Relaxed structures: Tl3AsSe3

In Tl3AsSe3, every Tl atom was replaced by Y or Bi. Each began in the structure of Tl3AsSe3, and the atoms and the lattice relaxed within its symmetry.

Tl3AsSe3 (R3m), relaxed in SCAN (VASP):
{"group": "R3m", "cell": {"a": 10.012, "c": 7.222}, "sites": [["As", "3a", 0, 0, 0.7027], ["Se", "9b", 0.2086, 0.4172, 0.5139], ["Tl", "9b", 0.2025, 0.405, 0.9482]]}

Bi3AsSe3 (R3m), relaxed in r2SCAN (VASP):
{"group": "R3m", "cell": {"a": 10.951, "c": 6.857}, "sites": [["As", "3a", 0, 0, 0.7255], ["Bi", "9b", 0.1859, 0.093, 0.254], ["Se", "9b", 0.219, 0.438, 0.5339]]}

Bi3AsSe3 (R3m), relaxed in SCAN (VASP):
{"group": "R3m", "cell": {"a": 10.739, "c": 6.861}, "sites": [["As", "3a", 0, 0, 0.7243], ["Bi", "9b", 0.1896, 0.0948, 0.2544], ["Se", "9b", 0.2168, 0.4336, 0.5339]]}

Bi3AsSe3 (R3m), relaxed in LDA (CP2K):
{"group": "R3m", "cell": {"a": 10.359, "c": 6.618}, "sites": [["As", "3a", 0, 0, 0.7147], ["Bi", "9b", 0.1957, 0.0978, 0.262], ["Se", "9b", 0.2116, 0.4232, 0.5294]]}

Bi3AsSe3 (R3m), held on the lattice of Tl3AsSe3, relaxed in r2SCAN (VASP):
{"group": "R3m", "cell": {"a": 10.08, "c": 7.191}, "sites": [["As", "3a", 0, 0, 0.7314], ["Bi", "9b", 0.2012, 0.1006, 0.245], ["Se", "9b", 0.2103, 0.4206, 0.5409]]}

Bi3AsSe3 (R3m), held on the lattice of Tl3AsSe3, relaxed in SCAN (VASP):
{"group": "R3m", "cell": {"a": 10.018, "c": 7.217}, "sites": [["As", "3a", 0, 0, 0.7313], ["Bi", "9b", 0.2026, 0.1013, 0.2447], ["Se", "9b", 0.2095, 0.4191, 0.5412]]}

Bi3AsSe3 (R3m), held on the lattice of Tl3AsSe3, relaxed in LDA (CP2K):
{"group": "R3m", "cell": {"a": 9.634, "c": 7.015}, "sites": [["As", "3a", 0, 0, 0.7189], ["Bi", "9b", 0.2104, 0.1052, 0.2522], ["Se", "9b", 0.2032, 0.4065, 0.5378]]}
